Relaxed structures: HfTiAl2

Shear strain was applied to HfTiAl2 between [001] and [110]. The strain is the decrease of the right angle between them, in hundredths of a radian. Only the atoms relaxed in the strained cells.

HfTiAl2 (P4/mmm), relaxed in optB88-vdW (VASP):
{"group": "P4/mmm", "cell": {"a": 4.098, "c": 4.16}, "sites": [["Al", "2e", 0, 0.5, 0.5], ["Hf", "1a", 0, 0, 0], ["Ti", "1c", 0.5, 0.5, 0]]}

HfTiAl2 (P4/mmm), relaxed in MS-PBEl (VASP):
{"group": "P4/mmm", "cell": {"a": 4.103, "c": 4.154}, "sites": [["Al", "2e", 0, 0.5, 0.5], ["Hf", "1a", 0, 0, 0], ["Ti", "1c", 0.5, 0.5, 0]]}

HfTiAl2 (P4/mmm), relaxed in r2SCAN+SOC (our DFT code):
{"group": "P4/mmm", "cell": {"a": 4.094, "c": 4.137}, "sites": [["Al", "2e", 0, 0.5, 0.5], ["Hf", "1a", 0, 0, 0], ["Ti", "1c", 0.5, 0.5, 0]]}

HfTiAl2 (P4/mmm), +1.5% shear strain between [001] and [110], relaxed in r2SCAN (our DFT code):
{"group": "C2/m", "cell": {"a": 5.792, "b": 5.792, "c": 4.139, "beta": 90.86}, "sites": [["Al", "4f", 0.25, 0.25, 0.5], ["Hf", "2a", 0, 0, 0], ["Ti", "2b", 0, 0.5, 0]]}

HfTiAl2 (P4/mmm), +1.5% shear strain between [001] and [110], relaxed in PBEsol (our DFT code):
{"group": "C2/m", "cell": {"a": 5.757, "b": 5.757, "c": 4.116, "beta": 90.86}, "sites": [["Al", "4f", 0.25, 0.25, 0.5], ["Hf", "2a", 0, 0, 0], ["Ti", "2b", 0, 0.5, 0]]}

HfTiAl2 (P4/mmm), +1.5% shear strain between [001] and [110], relaxed in MS-PBEl (VASP):
{"group": "C2/m", "cell": {"a": 5.803, "b": 5.803, "c": 4.154, "beta": 90.86}, "sites": [["Al", "4f", 0.25, 0.25, 0.5], ["Hf", "2a", 0, 0, 0], ["Ti", "2b", 0, 0.5, 0]]}

HfTiAl2 (P4/mmm), +1.5% shear strain between [001] and [110], relaxed in r2SCAN+SOC (our DFT code):
{"group": "C2/m", "cell": {"a": 5.79, "b": 5.79, "c": 4.137, "beta": 90.86}, "sites": [["Al", "4f", 0.25, 0.25, 0.5], ["Hf", "2a", 0, 0, 0], ["Ti", "2b", 0, 0.5, 0]]}

HfTiAl2 (P4/mmm), +1.5% shear strain between [001] and [110], relaxed in HSE06 (our DFT code):
{"group": "C2/m", "cell": {"a": 5.804, "b": 5.804, "c": 4.153, "beta": 90.86}, "sites": [["Al", "4f", 0.25, 0.25, 0.5], ["Hf", "2a", 0, 0, 0], ["Ti", "2b", 0, 0.5, 0]]}

HfTiAl2 (P4/mmm), +3% shear strain between [001] and [110], relaxed in r2SCAN (our DFT code):
{"group": "C2/m", "cell": {"a": 5.793, "b": 5.792, "c": 4.14, "beta": 91.72}, "sites": [["Al", "4f", 0.25, 0.25, 0.5], ["Hf", "2a", 0, 0, 0], ["Ti", "2b", 0, 0.5, 0]]}

HfTiAl2 (P4/mmm), +3% shear strain between [001] and [110], relaxed in PBEsol (our DFT code):
{"group": "C2/m", "cell": {"a": 5.757, "b": 5.757, "c": 4.117, "beta": 91.72}, "sites": [["Al", "4f", 0.25, 0.25, 0.5], ["Hf", "2a", 0, 0, 0], ["Ti", "2b", 0, 0.5, 0]]}

HfTiAl2 (P4/mmm), +3% shear strain between [001] and [110], relaxed in MS-PBEl (VASP):
{"group": "C2/m", "cell": {"a": 5.803, "b": 5.803, "c": 4.154, "beta": 91.72}, "sites": [["Al", "4f", 0.25, 0.25, 0.5], ["Hf", "2a", 0, 0, 0], ["Ti", "2b", 0, 0.5, 0]]}

HfTiAl2 (P4/mmm), +3% shear strain between [001] and [110], relaxed in r2SCAN+SOC (our DFT code):
{"group": "C2/m", "cell": {"a": 5.791, "b": 5.79, "c": 4.138, "beta": 91.72}, "sites": [["Al", "4f", 0.25, 0.25, 0.5], ["Hf", "2a", 0, 0, 0], ["Ti", "2b", 0, 0.5, 0]]}

HfTiAl2 (P4/mmm), +3% shear strain between [001] and [110], relaxed in HSE06 (our DFT code):
{"group": "C2/m", "cell": {"a": 5.805, "b": 5.804, "c": 4.153, "beta": 91.72}, "sites": [["Al", "4f", 0.25, 0.25, 0.5], ["Hf", "2a", 0, 0, 0], ["Ti", "2b", 0, 0.5, 0]]}

HfTiAl2 (P4/mmm), +4.5% shear strain between [001] and [110], relaxed in r2SCAN (our DFT code):
{"group": "C2/m", "cell": {"a": 5.794, "b": 5.792, "c": 4.14, "beta": 92.58}, "sites": [["Al", "4f", 0.25, 0.25, 0.5], ["Hf", "2a", 0, 0, 0], ["Ti", "2b", 0, 0.5, 0]]}

HfTiAl2 (P4/mmm), +4.5% shear strain between [001] and [110], relaxed in PBEsol (our DFT code):
{"group": "C2/m", "cell": {"a": 5.758, "b": 5.757, "c": 4.117, "beta": 92.58}, "sites": [["Al", "4f", 0.25, 0.25, 0.5], ["Hf", "2a", 0, 0, 0], ["Ti", "2b", 0, 0.5, 0]]}

HfTiAl2 (P4/mmm), +4.5% shear strain between [001] and [110], relaxed in optB88-vdW (VASP):
{"group": "C2/m", "cell": {"a": 5.797, "b": 5.796, "c": 4.161, "beta": 92.58}, "sites": [["Al", "4f", 0.25, 0.25, 0.5], ["Hf", "2a", 0, 0, 0], ["Ti", "2b", 0, 0.5, 0]]}

HfTiAl2 (P4/mmm), +4.5% shear strain between [001] and [110], relaxed in MS-PBEl (VASP):
{"group": "C2/m", "cell": {"a": 5.804, "b": 5.803, "c": 4.155, "beta": 92.58}, "sites": [["Al", "4f", 0.25, 0.25, 0.5], ["Hf", "2a", 0, 0, 0], ["Ti", "2b", 0, 0.5, 0]]}

HfTiAl2 (P4/mmm), +4.5% shear strain between [001] and [110], relaxed in r2SCAN+SOC (our DFT code):
{"group": "C2/m", "cell": {"a": 5.792, "b": 5.79, "c": 4.138, "beta": 92.58}, "sites": [["Al", "4f", 0.25, 0.25, 0.5], ["Hf", "2a", 0, 0, 0], ["Ti", "2b", 0, 0.5, 0]]}

HfTiAl2 (P4/mmm), +4.5% shear strain between [001] and [110], relaxed in HSE06 (our DFT code):
{"group": "C2/m", "cell": {"a": 5.805, "b": 5.804, "c": 4.153, "beta": 92.58}, "sites": [["Al", "4f", 0.25, 0.25, 0.5], ["Hf", "2a", 0, 0, 0], ["Ti", "2b", 0, 0.5, 0]]}
